Relaxed structures: In4Al2P3As3

In In4Al2P3As3, one Al atom in 4 (site 2 of 2) was replaced by Zn, Sn or Hg. All runs used one cell of 24 atoms, in which the atoms and the lattice relaxed.

Zn substituting for Al (site 2 of 2) in In4Al2P3As3 (R3), 1 in 4, relaxed in r2SCAN (VASP):
24
Lattice="-7.1025 0 0 -3.5513 6.151 0 3.5513 2.0503 -13.7224" pbc="T T T"
As 0 4.101 -12.753
As -3.551 6.151 -12.838
As -3.551 2.05 -12.638
Al 0 4.101 -10.228
In -3.551 6.151 -10.199
Zn -3.551 2.05 -10.137
P 1.218 2.167 -9.516
P -2.283 4.013 -9.516
P -6.037 6.122 -9.516
In 1.141 2.082 -6.993
In -2.318 4.122 -6.993
In -5.925 6.098 -6.993
As -3.551 2.05 -6.021
As -3.551 6.151 -5.895
As -7.103 4.101 -5.807
In -3.551 2.05 -3.412
Al -3.551 6.151 -3.413
Al -7.103 4.101 -3.343
P -6.044 2.037 -2.65
P -2.316 4.216 -2.65
P -5.845 6.049 -2.65
In -5.944 1.992 -0.087
In -2.405 4.151 -0.087
In -5.856 6.158 -0.087

Zn substituting for Al (site 2 of 2) in In4Al2P3As3 (R3), 1 in 4, relaxed in PBEsol (GPAW):
24
Lattice="-7.0706 0 0 -3.5353 6.1234 0 3.5353 2.0411 -13.6623" pbc="T T T"
As -3.535 6.123 -12.783
As 0 4.082 -12.7
As -3.535 2.041 -12.564
Al 0 4.082 -10.179
In -3.535 6.123 -10.154
Zn -3.535 2.041 -10.08
P 1.223 2.148 -9.48
P -2.286 3.99 -9.48
P -6.007 6.108 -9.48
In 1.135 2.073 -6.968
In -2.307 4.104 -6.968
In -5.898 6.07 -6.968
As -3.535 2.041 -5.996
As -3.535 6.123 -5.88
As -7.071 4.082 -5.787
In -3.535 2.041 -3.397
Al -3.535 6.123 -3.398
Al -7.071 4.082 -3.318
P -6.005 2.026 -2.633
P -2.313 4.188 -2.633
P -5.823 6.033 -2.633
In -5.918 1.978 -0.087
In -2.398 4.136 -0.087
In -5.825 6.132 -0.087

Sn substituting for Al (site 2 of 2) in In4Al2P3As3 (R3), 1 in 4, relaxed in r2SCAN (VASP):
24
Lattice="-7.232 0 0 -3.616 6.2631 0 3.616 2.0877 -13.6538" pbc="T T T"
As -3.616 6.263 -12.844
As -3.616 2.088 -12.738
As 0 4.175 -12.721
Al 0 4.175 -10.237
In -3.616 6.263 -10.234
Sn -3.616 2.088 -10.049
P 1.02 2.203 -9.41
P -2.218 4.278 -9.41
P -6.034 6.045 -9.41
In 1.13 2.115 -6.854
In -2.35 4.227 -6.854
In -6.012 6.184 -6.854
As -3.616 2.088 -6.078
As -7.232 4.175 -5.76
As -3.616 6.263 -5.84
In -3.616 2.088 -3.441
Al -3.616 6.263 -3.366
Al -7.232 4.175 -3.307
P -6.146 2.076 -2.657
P -2.361 4.284 -2.657
P -5.957 6.166 -2.657
In -2.401 0.017 -0.091
In -6.017 2.071 -0.091
In -2.43 4.175 -0.091

Sn substituting for Al (site 2 of 2) in In4Al2P3As3 (R3), 1 in 4, relaxed in PBEsol (GPAW):
24
Lattice="-7.2026 0 0 -3.6013 6.2376 0 3.6013 2.0792 -13.5934" pbc="T T T"
As -3.601 6.238 -12.79
As -3.601 2.079 -12.682
As 0 4.158 -12.671
Al 0 4.158 -10.191
In -3.601 6.238 -10.189
Sn -3.601 2.079 -10.003
P 1.031 2.187 -9.366
P -2.223 4.251 -9.366
P -6.011 6.037 -9.366
In 1.126 2.105 -6.824
In -2.341 4.209 -6.824
In -5.988 6.161 -6.824
As -3.601 2.079 -6.053
As -3.601 6.238 -5.82
As -7.203 4.158 -5.738
In -3.601 2.079 -3.428
Al -7.203 4.158 -3.279
Al -3.601 6.238 -3.343
P -6.106 2.067 -2.643
P -2.359 4.254 -2.643
P -5.94 6.153 -2.643
In -2.391 0.018 -0.093
In -5.992 2.061 -0.093
In -2.422 4.158 -0.093

Hg substituting for Al (site 2 of 2) in In4Al2P3As3 (R3), 1 in 4, relaxed in r2SCAN (VASP):
24
Lattice="-7.1535 0 0 -3.5767 6.1951 0 3.5767 2.065 -13.7946" pbc="T T T"
As -3.577 6.195 -12.931
As -3.577 2.065 -12.82
As 0 4.13 -12.83
Al 0 4.13 -10.303
In -3.577 6.195 -10.291
Hg -3.577 2.065 -10.132
P 1.09 2.176 -9.512
P -2.238 4.163 -9.512
P -6.006 6.051 -9.512
In 1.121 2.092 -6.985
In -2.326 4.178 -6.985
In -5.949 6.12 -6.985
As -3.577 2.065 -6.099
As -3.577 6.195 -5.887
As -7.153 4.13 -5.817
In -3.577 2.065 -3.475
Al -7.153 4.13 -3.358
Al -3.577 6.195 -3.405
P -6.076 2.06 -2.682
P -2.332 4.232 -2.682
P -5.899 6.099 -2.682
In -5.971 2.023 -0.116
In -2.416 4.16 -0.116
In -5.92 6.207 -0.116

Hg substituting for Al (site 2 of 2) in In4Al2P3As3 (R3), 1 in 4, relaxed in PBEsol (GPAW):
24
Lattice="-7.1221 0 0 -3.561 6.1679 0 3.561 2.056 -13.7361" pbc="T T T"
As -3.561 6.168 -12.875
As -3.561 2.056 -12.754
As 0 4.112 -12.778
Al 0 4.112 -10.254
In -3.561 6.168 -10.246
Hg -3.561 2.056 -10.091
P 1.097 2.158 -9.475
P -2.241 4.139 -9.475
P -5.978 6.039 -9.475
In 1.114 2.082 -6.961
In -2.315 4.162 -6.961
In -5.921 6.092 -6.961
As -3.561 2.056 -6.077
As -3.561 6.168 -5.865
As -7.122 4.112 -5.796
In -3.561 2.056 -3.464
Al -3.561 6.168 -3.382
Al -7.122 4.112 -3.333
P -6.035 2.05 -2.667
P -2.329 4.202 -2.667
P -5.88 6.084 -2.667
In -5.944 2.013 -0.116
In -2.407 4.141 -0.116
In -5.893 6.182 -0.116
